Orthorhombic Sr2RuO2S2 from first principles

The starting structure is that of Sr2RuO4 (I4/mmm), with 1/2 of the O replaced by S in one ordered arrangement.

Structure relaxed by PBE in the program VASP.

Computing times, on virtual CPUs of a shared server
Method | k-points | One run
PBE (VASP) | 10×10×10 | 4.1 min on 2 CPUs
r2SCAN (VASP) | 10×10×10 | 4.1 min on 6 CPUs
One run is the wall time to compute the 7-atom cell from scratch, at fixed geometry with those k-points, plus any analysis of its bands, orbitals and charges, which differs between methods.

A machine-learned potential finds that this structure, once disturbed, distorts and gains at least 14 meV per atom. The density of states is a broadened average over interpolated bands, and can be 20% or more from the value at the Fermi level itself. The formation energy's elemental references include the S8 molecule. The k-mesh alone can make changes of about 3% in the density of states, so its trend here is hardly resolved.

The crystal is orthorhombic (Imm2). Its primitive cell in POSCAR format:
Sr2RuO2S2
1.0
0 3.8728 0
0 0 4.617
7.2589 -1.9364 -2.3085
O S Sr Ru
2 2 2 1
Direct
0.8382 0.8382 0.6764
0.474 0.974 0.948
0.1624 0.1624 0.3249
0.016 0.516 0.0321
0.6704 0.6704 0.3409
0.3624 0.3624 0.7249
0.9765 0.9765 0.953

Method | Formation energy (eV/atom) | Volume per atom (Å³) | Density of states at E_F (states/eV per atom)
PBE | −1.536 | 18.54 | 0.45

It has no band gap in PBE, and the states at the Fermi level are mainly Ru d. The machine-learned potential MACE-MPA-0 has no result, as it relaxes the parent to another structure.